Relaxed structures: Cu2HgGeS4

Biaxial strain was applied to Cu2HgGeS4 in the (100) plane. Positive strain is tensile. The atoms and the rest of the lattice relaxed, so that the only stress is the imposed one.

Cu2HgGeS4 (I-42m), relaxed in PBEsol (GPAW):
{"group": "I-42m", "cell": {"a": 5.477, "c": 10.482}, "sites": [["Cu", "4d", 0, 0.5, 0.25], ["Ge", "2b", 0, 0, 0.5], ["Hg", "2a", 0, 0, 0], ["S", "8i", 0.2272, 0.2272, 0.6365]]}

Cu2HgGeS4 (I-42m), relaxed in LDA (our DFT code):
{"group": "I-42m", "cell": {"a": 5.395, "c": 10.372}, "sites": [["Cu", "4d", 0, 0.5, 0.25], ["Ge", "2b", 0, 0, 0.5], ["Hg", "2a", 0, 0, 0], ["S", "8i", 0.2282, 0.2282, 0.6372]]}

Cu2HgGeS4 (I-42m), relaxed in r2SCAN+D3(BJ)-ATM+SOC (our DFT code):
{"group": "I-42m", "cell": {"a": 5.473, "c": 10.467}, "sites": [["Cu", "4d", 0, 0.5, 0.25], ["Ge", "2b", 0, 0, 0.5], ["Hg", "2a", 0, 0, 0], ["S", "8i", 0.226, 0.226, 0.6349]]}

Cu2HgGeS4 (I-42m), relaxed in HSE12+SOC (our DFT code):
{"group": "I-42m", "cell": {"a": 5.498, "c": 10.623}, "sites": [["Cu", "4d", 0, 0.5, 0.25], ["Ge", "2b", 0, 0, 0.5], ["Hg", "2a", 0, 0, 0], ["S", "8i", 0.2252, 0.2252, 0.6304]]}

Cu2HgGeS4 (I-42m), -2% biaxial strain in the (100) plane, relaxed in HSE06 (our DFT code):
{"group": "I222", "cell": {"a": 5.409, "b": 5.654, "c": 10.387}, "sites": [["Cu", "4j", 0, 0.5, 0.2527], ["Ge", "2c", 0, 0, 0.5], ["Hg", "2a", 0, 0, 0], ["S", "8k", 0.2261, 0.2236, 0.3676]]}

Cu2HgGeS4 (I-42m), -2% biaxial strain in the (100) plane, relaxed in PBEsol (GPAW):
{"group": "I222", "cell": {"a": 5.367, "b": 5.622, "c": 10.271}, "sites": [["Cu", "4j", 0, 0.5, 0.253], ["Ge", "2c", 0, 0, 0.5], ["Hg", "2a", 0, 0, 0], ["S", "8k", 0.2286, 0.2258, 0.3629]]}

Cu2HgGeS4 (I-42m), -2% biaxial strain in the (100) plane, relaxed in r2SCAN (our DFT code):
{"group": "I222", "cell": {"a": 5.397, "b": 5.647, "c": 10.285}, "sites": [["Cu", "4j", 0, 0.5, 0.2529], ["Ge", "2c", 0, 0, 0.5], ["Hg", "2a", 0, 0, 0], ["S", "8k", 0.2264, 0.2238, 0.3643]]}

Cu2HgGeS4 (I-42m), -2% biaxial strain in the (100) plane, relaxed in LDA (our DFT code):
{"group": "I222", "cell": {"a": 5.287, "b": 5.538, "c": 10.163}, "sites": [["Cu", "4j", 0, 0.5, 0.2528], ["Ge", "2c", 0, 0, 0.5], ["Hg", "2a", 0, 0, 0], ["S", "8k", 0.2294, 0.2268, 0.3622]]}

Cu2HgGeS4 (I-42m), -2% biaxial strain in the (100) plane, relaxed in r2SCAN+D3(BJ)-ATM+SOC (our DFT code):
{"group": "I222", "cell": {"a": 5.363, "b": 5.615, "c": 10.257}, "sites": [["Cu", "4j", 0, 0.5, 0.253], ["Ge", "2c", 0, 0, 0.5], ["Hg", "2a", 0, 0, 0], ["S", "8k", 0.2274, 0.2246, 0.3645]]}

Cu2HgGeS4 (I-42m), -2% biaxial strain in the (100) plane, relaxed in HSE12+SOC (our DFT code):
{"group": "I222", "cell": {"a": 5.389, "b": 5.632, "c": 10.41}, "sites": [["Cu", "4j", 0, 0.5, 0.2525], ["Ge", "2c", 0, 0, 0.5], ["Hg", "2a", 0, 0, 0], ["S", "8k", 0.2266, 0.224, 0.3686]]}

Cu2HgGeS4 (I-42m), -1% biaxial strain in the (100) plane, relaxed in HSE06 (our DFT code):
{"group": "I222", "cell": {"a": 5.464, "b": 5.586, "c": 10.493}, "sites": [["Cu", "4j", 0, 0.5, 0.2512], ["Ge", "2c", 0, 0, 0.5], ["Hg", "2a", 0, 0, 0], ["S", "8k", 0.2254, 0.2242, 0.368]]}

Cu2HgGeS4 (I-42m), -1% biaxial strain in the (100) plane, relaxed in PBEsol (GPAW):
{"group": "I222", "cell": {"a": 5.422, "b": 5.549, "c": 10.376}, "sites": [["Cu", "4j", 0, 0.5, 0.2513], ["Ge", "2c", 0, 0, 0.5], ["Hg", "2a", 0, 0, 0], ["S", "8k", 0.2279, 0.2266, 0.3632]]}

Cu2HgGeS4 (I-42m), -1% biaxial strain in the (100) plane, relaxed in r2SCAN (our DFT code):
{"group": "I222", "cell": {"a": 5.452, "b": 5.577, "c": 10.39}, "sites": [["Cu", "4j", 0, 0.5, 0.2513], ["Ge", "2c", 0, 0, 0.5], ["Hg", "2a", 0, 0, 0], ["S", "8k", 0.2257, 0.2245, 0.3646]]}

Cu2HgGeS4 (I-42m), -1% biaxial strain in the (100) plane, relaxed in LDA (our DFT code):
{"group": "I222", "cell": {"a": 5.341, "b": 5.467, "c": 10.267}, "sites": [["Cu", "4j", 0, 0.5, 0.2513], ["Ge", "2c", 0, 0, 0.5], ["Hg", "2a", 0, 0, 0], ["S", "8k", 0.2288, 0.2276, 0.3625]]}

Cu2HgGeS4 (I-42m), -1% biaxial strain in the (100) plane, relaxed in r2SCAN+D3(BJ)-ATM+SOC (our DFT code):
{"group": "I222", "cell": {"a": 5.418, "b": 5.544, "c": 10.362}, "sites": [["Cu", "4j", 0, 0.5, 0.2514], ["Ge", "2c", 0, 0, 0.5], ["Hg", "2a", 0, 0, 0], ["S", "8k", 0.2267, 0.2254, 0.3648]]}

Cu2HgGeS4 (I-42m), -1% biaxial strain in the (100) plane, relaxed in HSE12+SOC (our DFT code):
{"group": "I222", "cell": {"a": 5.444, "b": 5.565, "c": 10.516}, "sites": [["Cu", "4j", 0, 0.5, 0.2512], ["Ge", "2c", 0, 0, 0.5], ["Hg", "2a", 0, 0, 0], ["S", "8k", 0.2258, 0.2247, 0.3691]]}

Cu2HgGeS4 (I-42m), +1% biaxial strain in the (100) plane, relaxed in HSE06 (our DFT code):
{"group": "I222", "cell": {"a": 5.452, "b": 5.574, "c": 10.705}, "sites": [["Cu", "4j", 0, 0.5, 0.251], ["Ge", "2c", 0, 0, 0.5], ["Hg", "2a", 0, 0, 0], ["S", "8k", 0.2253, 0.2243, 0.6311]]}

Cu2HgGeS4 (I-42m), +1% biaxial strain in the (100) plane, relaxed in PBEsol (GPAW):
{"group": "I222", "cell": {"a": 5.404, "b": 5.532, "c": 10.586}, "sites": [["Cu", "4j", 0, 0.5, 0.2512], ["Ge", "2c", 0, 0, 0.5], ["Hg", "2a", 0, 0, 0], ["S", "8k", 0.2278, 0.2267, 0.6362]]}

Cu2HgGeS4 (I-42m), +1% biaxial strain in the (100) plane, relaxed in r2SCAN (our DFT code):
{"group": "I222", "cell": {"a": 5.437, "b": 5.562, "c": 10.6}, "sites": [["Cu", "4j", 0, 0.5, 0.2511], ["Ge", "2c", 0, 0, 0.5], ["Hg", "2a", 0, 0, 0], ["S", "8k", 0.2257, 0.2246, 0.6347]]}

Cu2HgGeS4 (I-42m), +1% biaxial strain in the (100) plane, relaxed in LDA (our DFT code):
{"group": "I222", "cell": {"a": 5.323, "b": 5.449, "c": 10.474}, "sites": [["Cu", "4j", 0, 0.5, 0.2511], ["Ge", "2c", 0, 0, 0.5], ["Hg", "2a", 0, 0, 0], ["S", "8k", 0.2288, 0.2277, 0.6369]]}

Cu2HgGeS4 (I-42m), +1% biaxial strain in the (100) plane, relaxed in r2SCAN+D3(BJ)-ATM+SOC (our DFT code):
{"group": "I222", "cell": {"a": 5.402, "b": 5.528, "c": 10.571}, "sites": [["Cu", "4j", 0, 0.5, 0.2512], ["Ge", "2c", 0, 0, 0.5], ["Hg", "2a", 0, 0, 0], ["S", "8k", 0.2266, 0.2255, 0.6345]]}

Cu2HgGeS4 (I-42m), +1% biaxial strain in the (100) plane, relaxed in HSE12+SOC (our DFT code):
{"group": "I222", "cell": {"a": 5.432, "b": 5.554, "c": 10.728}, "sites": [["Cu", "4j", 0, 0.5, 0.251], ["Ge", "2c", 0, 0, 0.5], ["Hg", "2a", 0, 0, 0], ["S", "8k", 0.2257, 0.2247, 0.63]]}

Cu2HgGeS4 (I-42m), +2% biaxial strain in the (100) plane, relaxed in HSE06 (our DFT code):
{"group": "I222", "cell": {"a": 5.385, "b": 5.63, "c": 10.811}, "sites": [["Cu", "4j", 0, 0.5, 0.2518], ["Ge", "2c", 0, 0, 0.5], ["Hg", "2a", 0, 0, 0], ["S", "8k", 0.2256, 0.2237, 0.6306]]}

Cu2HgGeS4 (I-42m), +2% biaxial strain in the (100) plane, relaxed in PBEsol (GPAW):
{"group": "I222", "cell": {"a": 5.333, "b": 5.586, "c": 10.69}, "sites": [["Cu", "4j", 0, 0.5, 0.2523], ["Ge", "2c", 0, 0, 0.5], ["Hg", "2a", 0, 0, 0], ["S", "8k", 0.2284, 0.2262, 0.6359]]}

Cu2HgGeS4 (I-42m), +2% biaxial strain in the (100) plane, relaxed in r2SCAN (our DFT code):
{"group": "I222", "cell": {"a": 5.367, "b": 5.617, "c": 10.705}, "sites": [["Cu", "4j", 0, 0.5, 0.2521], ["Ge", "2c", 0, 0, 0.5], ["Hg", "2a", 0, 0, 0], ["S", "8k", 0.2261, 0.2241, 0.6343]]}

Cu2HgGeS4 (I-42m), +2% biaxial strain in the (100) plane, relaxed in LDA (our DFT code):
{"group": "I222", "cell": {"a": 5.252, "b": 5.503, "c": 10.578}, "sites": [["Cu", "4j", 0, 0.5, 0.2521], ["Ge", "2c", 0, 0, 0.5], ["Hg", "2a", 0, 0, 0], ["S", "8k", 0.2293, 0.2273, 0.6367]]}

Cu2HgGeS4 (I-42m), +2% biaxial strain in the (100) plane, relaxed in r2SCAN+D3(BJ)-ATM+SOC (our DFT code):
{"group": "I222", "cell": {"a": 5.331, "b": 5.582, "c": 10.676}, "sites": [["Cu", "4j", 0, 0.5, 0.2523], ["Ge", "2c", 0, 0, 0.5], ["Hg", "2a", 0, 0, 0], ["S", "8k", 0.2271, 0.225, 0.6342]]}

Cu2HgGeS4 (I-42m), +2% biaxial strain in the (100) plane, relaxed in HSE12+SOC (our DFT code):
{"group": "I222", "cell": {"a": 5.366, "b": 5.609, "c": 10.834}, "sites": [["Cu", "4j", 0, 0.5, 0.2517], ["Ge", "2c", 0, 0, 0.5], ["Hg", "2a", 0, 0, 0], ["S", "8k", 0.2261, 0.2242, 0.6295]]}

Cu2HgGeS4 (I-42m), +2% biaxial strain in the (100) plane, other dimensions held, relaxed in HSE06 (our DFT code):
{"group": "I222", "cell": {"a": 5.519, "b": 5.63, "c": 10.811}, "sites": [["Cu", "4j", 0, 0.5, 0.2506], ["Ge", "2c", 0, 0, 0.5], ["Hg", "2a", 0, 0, 0], ["S", "8k", 0.2246, 0.2238, 0.6302]]}

Cu2HgGeS4 (I-42m), +2% biaxial strain in the (100) plane, other dimensions held, relaxed in PBEsol (GPAW):
{"group": "I222", "cell": {"a": 5.477, "b": 5.586, "c": 10.69}, "sites": [["Cu", "4j", 0, 0.5, 0.2509], ["Ge", "2c", 0, 0, 0.5], ["Hg", "2a", 0, 0, 0], ["S", "8k", 0.2273, 0.2265, 0.6358]]}

Cu2HgGeS4 (I-42m), +2% biaxial strain in the (100) plane, other dimensions held, relaxed in r2SCAN (our DFT code):
{"group": "I222", "cell": {"a": 5.507, "b": 5.617, "c": 10.705}, "sites": [["Cu", "4j", 0, 0.5, 0.2508], ["Ge", "2c", 0, 0, 0.5], ["Hg", "2a", 0, 0, 0], ["S", "8k", 0.2251, 0.2242, 0.6342]]}

Cu2HgGeS4 (I-42m), +2% biaxial strain in the (100) plane, other dimensions held, relaxed in LDA (our DFT code):
{"group": "I222", "cell": {"a": 5.395, "b": 5.503, "c": 10.578}, "sites": [["Cu", "4j", 0, 0.5, 0.2509], ["Ge", "2c", 0, 0, 0.5], ["Hg", "2a", 0, 0, 0], ["S", "8k", 0.2285, 0.2277, 0.6367]]}

Cu2HgGeS4 (I-42m), +2% biaxial strain in the (100) plane, other dimensions held, relaxed in r2SCAN+D3(BJ)-ATM+SOC (our DFT code):
{"group": "I222", "cell": {"a": 5.473, "b": 5.582, "c": 10.676}, "sites": [["Cu", "4j", 0, 0.5, 0.2508], ["Ge", "2c", 0, 0, 0.5], ["Hg", "2a", 0, 0, 0], ["S", "8k", 0.226, 0.2252, 0.634]]}

Cu2HgGeS4 (I-42m), +2% biaxial strain in the (100) plane, other dimensions held, relaxed in HSE12+SOC (our DFT code):
{"group": "I222", "cell": {"a": 5.499, "b": 5.609, "c": 10.834}, "sites": [["Cu", "4j", 0, 0.5, 0.2506], ["Ge", "2c", 0, 0, 0.5], ["Hg", "2a", 0, 0, 0], ["S", "8k", 0.225, 0.2242, 0.629]]}
